Relaxed structures: In2PAs

In In2PAs, every In atom was replaced by Al or Ga. Each began in the structure of In2PAs, and the atoms and the lattice relaxed within its symmetry.

Al2PAs (P3m1), relaxed in LDA (Quantum ESPRESSO):
{"group": "P3m1", "cell": {"a": 3.904, "c": 19.261}, "sites": [["Al", "1a", 0, 0, 0.1594], ["Al", "1a", 0, 0, 0.5022], ["Al", "1a", 0, 0, 0.8355], ["Al", "1b", "1/3", "2/3", 0.3309], ["Al", "1b", "1/3", "2/3", 0.6738], ["Al", "1b", "1/3", "2/3", 0.9975], ["As", "1a", 0, 0, 0.3754], ["As", "1b", "1/3", "2/3", 0.2041], ["As", "1b", "1/3", "2/3", 0.5468], ["P", "1a", 0, 0, 0.0368], ["P", "1a", 0, 0, 0.7128], ["P", "1b", "1/3", "2/3", 0.8748]]}

Ga2PAs (P3m1), relaxed in LDA (Quantum ESPRESSO):
{"group": "P3m1", "cell": {"a": 3.874, "c": 19.185}, "sites": [["As", "1a", 0, 0, 0.3754], ["As", "1b", "1/3", "2/3", 0.2043], ["As", "1b", "1/3", "2/3", 0.5467], ["Ga", "1a", 0, 0, 0.1593], ["Ga", "1a", 0, 0, 0.502], ["Ga", "1a", 0, 0, 0.8354], ["Ga", "1b", "1/3", "2/3", 0.3307], ["Ga", "1b", "1/3", "2/3", 0.6735], ["Ga", "1b", "1/3", "2/3", 0.9975], ["P", "1a", 0, 0, 0.0372], ["P", "1a", 0, 0, 0.7129], ["P", "1b", "1/3", "2/3", 0.8751]]}
